Monoclinic Sc2NbPt6Ni3 from first principles

This crystal was derived from HfPt2Ni (P4/mmm) by replacing Hf by Zr, then replacing Zr by Sc, then replacing 33.3% of the Sc by Nb in an ordered pattern.

Our DFT code relaxed the cell in r2SCAN, with our DFT code's soft PAW datasets, plane waves to 500 eV, Gaussian smearing of 0.1 eV. A copy was also relaxed with the hybrid HSE06 (our DFT code) and PBEsol (our DFT code).

Computing times, on virtual CPUs of a shared AMD EPYC server
Method | k-points | One run
r2SCAN (our DFT code) | 7×7×5 | 2.2 min on 1 CPU
PBEsol (our DFT code) | 7×7×5 | 72 s on 1 CPU
MS-B86bl (VASP) | 7×7×5 | not given
r2SCAN+rVV10 (our DFT code) | 7×7×5 | 87 s on 1 CPU
HSE06 (our DFT code) | 7×7×5 | 60 s on 12 CPUs
PBEsol+DMFT (w2dynamics) | 8×8×6 | not given
One run is the wall time to compute the 12-atom cell from scratch, at fixed geometry with those k-points, plus any analysis of its bands, orbitals and charges, which differs between methods. DMFT's k-points and times are for primitive cells, which can have fewer atoms, and one run covers its bands and all the iterations of its loop.

The properties listed below are for a state with no moment on Ni. HSE06 tends to make a metal's bands too wide and its moments too large, so a GGA is often nearer to measurement. The density of states is a broadened average over interpolated bands, and can be 20% or more from the value at the Fermi level itself.

The crystal is monoclinic (C2/m). Its primitive cell in extended XYZ format, in Å:
12
Lattice="0.0017 -3.9039 -3.8416 -3.9039 0.0017 -3.8416 3.901 3.901 -3.8404" pbc="T T T"
Ni -1.992 -1.992 -7.676
Ni 1.991 1.991 -3.847
Ni -1.951 -1.951 -3.842
Nb 0 0 0
Sc 0.009 0.009 -3.833
Sc -0.01 -0.01 -7.69
Pt 0.001 -1.952 -1.921
Pt -0.001 -1.958 -5.738
Pt 0 1.957 -5.786
Pt -1.952 0.001 -1.921
Pt -1.958 -0.001 -5.738
Pt 1.957 0 -5.786

Formation energy (eV/atom): r2SCAN gives −0.851, HSE06 gives −0.911, PBEsol gives −0.823
Volume per atom (Å³): r2SCAN gives 14.63, HSE06 gives 14.54, PBEsol gives 14.38
Bulk modulus (GPa): PBEsol gives 226
Density of states within 0.4 eV of E_F (states/eV per atom): r2SCAN gives 0.48, HSE06 gives 0.32, PBEsol gives 0.49

It has no band gap in r2SCAN, and the states at the Fermi level are mainly Ni d and Pt d. It has none in HSE06 either. Dynamical mean-field theory (PBEsol+DMFT in w2dynamics; U = 3 eV and J = 0.48 eV on Nb d; U = 8.5 eV and J = 0.93 eV on Ni d) describes the paramagnet at 600 K. Such results depend on U and J. The paramagnet is a Fermi liquid. It has a mass enhancement of 1.4 and no large unscreened d moment.

At 0 K, r2SCAN finds no imaginary vibration at the zone centre. Its r2SCAN energy of mixing from ScPt2Ni and NbPt2Ni in the P4/mmm structure is −65 meV/atom.